Relaxed structures: CaGa2S4

In CaGa2S4, every Ga atom was replaced by B, Al or In. Each began in the structure of CaGa2S4, and the atoms and the lattice relaxed within its symmetry.

CaGa2S4 (Cccm), relaxed in r2SCAN:
{"group": "Cccm", "cell": {"a": 6.011, "b": 10.149, "c": 10.181}, "sites": [["Ca", "4a", 0, 0, 0.25], ["Ga", "8l", 0.0016, 0.2662, 0.5], ["S", "8k", 0.25, 0.25, 0.3303], ["S", "8l", 0.2269, 0.0814, 0]]}

CaGa2S4 (Cccm), relaxed in r2SCAN+D3(BJ)-ATM:
{"group": "Cccm", "cell": {"a": 5.99, "b": 10.067, "c": 10.107}, "sites": [["Ca", "4a", 0, 0, 0.25], ["Ga", "8l", 0.0017, 0.2663, 0.5], ["S", "8k", 0.25, 0.25, 0.3291], ["S", "8l", 0.2275, 0.0801, 0]]}

CaB2S4 (Cccm), relaxed in r2SCAN+D3(BJ)-ATM:
{"group": "Cccm", "cell": {"a": 5.163, "b": 9.782, "c": 9.809}, "sites": [["B", "8l", 0.0004, 0.2548, 0.5], ["Ca", "4a", 0, 0, 0.25], ["S", "8k", 0.25, 0.25, 0.3536], ["S", "8l", 0.2432, 0.1035, 0]]}

CaAl2S4 (Cccm), relaxed in PBEsol:
{"group": "Cccm", "cell": {"a": 5.919, "b": 10.002, "c": 10.025}, "sites": [["Al", "8l", 0.0016, 0.2643, 0.5], ["Ca", "4a", 0, 0, 0.25], ["S", "8k", 0.25, 0.25, 0.3286], ["S", "8l", 0.2286, 0.0797, 0]]}

CaAl2S4 (Cccm), relaxed in r2SCAN+D3(BJ)-ATM:
{"group": "Cccm", "cell": {"a": 5.92, "b": 10.101, "c": 10.116}, "sites": [["Al", "8l", 0.0013, 0.2632, 0.5], ["Ca", "4a", 0, 0, 0.25], ["S", "8k", 0.25, 0.25, 0.3315], ["S", "8l", 0.2305, 0.0824, 0]]}

CaIn2S4 (Cccm), relaxed in PBEsol:
{"group": "Cccm", "cell": {"a": 6.486, "b": 10.021, "c": 10.127}, "sites": [["Ca", "4a", 0, 0, 0.25], ["In", "8l", 0.0043, 0.2833, 0.5], ["S", "8k", 0.25, 0.25, 0.3148], ["S", "8l", 0.2088, 0.0674, 0]]}

CaIn2S4 (Cccm), relaxed in r2SCAN+D3(BJ)-ATM:
{"group": "Cccm", "cell": {"a": 6.522, "b": 10.114, "c": 10.189}, "sites": [["Ca", "4a", 0, 0, 0.25], ["In", "8l", 0.004, 0.2821, 0.5], ["S", "8k", 0.25, 0.25, 0.3169], ["S", "8l", 0.2118, 0.0694, 0]]}

CaIn2S4 (Cccm), held on the lattice of CaGa2S4, relaxed in r2SCAN:
{"group": "Cccm", "cell": {"a": 6.011, "b": 10.149, "c": 10.18}, "sites": [["Ca", "4a", 0, 0, 0.25], ["In", "8l", 0.0047, 0.2799, 0.5], ["S", "8k", 0.25, 0.25, 0.3108], ["S", "8l", 0.2143, 0.0632, 0]]}

CaIn2S4 (Cccm), held on the lattice of CaGa2S4, relaxed in PBEsol:
{"group": "Cccm", "cell": {"a": 5.974, "b": 9.979, "c": 10.034}, "sites": [["Ca", "4a", 0, 0, 0.25], ["In", "8l", 0.0055, 0.282, 0.5], ["S", "8k", 0.25, 0.25, 0.3071], ["S", "8l", 0.2115, 0.0598, 0]]}

CaIn2S4 (Cccm), held on the lattice of CaGa2S4, relaxed in r2SCAN+D3(BJ)-ATM:
{"group": "Cccm", "cell": {"a": 5.99, "b": 10.065, "c": 10.108}, "sites": [["Ca", "4a", 0, 0, 0.25], ["In", "8l", 0.005, 0.2801, 0.5], ["S", "8k", 0.25, 0.25, 0.3095], ["S", "8l", 0.2149, 0.0619, 0]]}
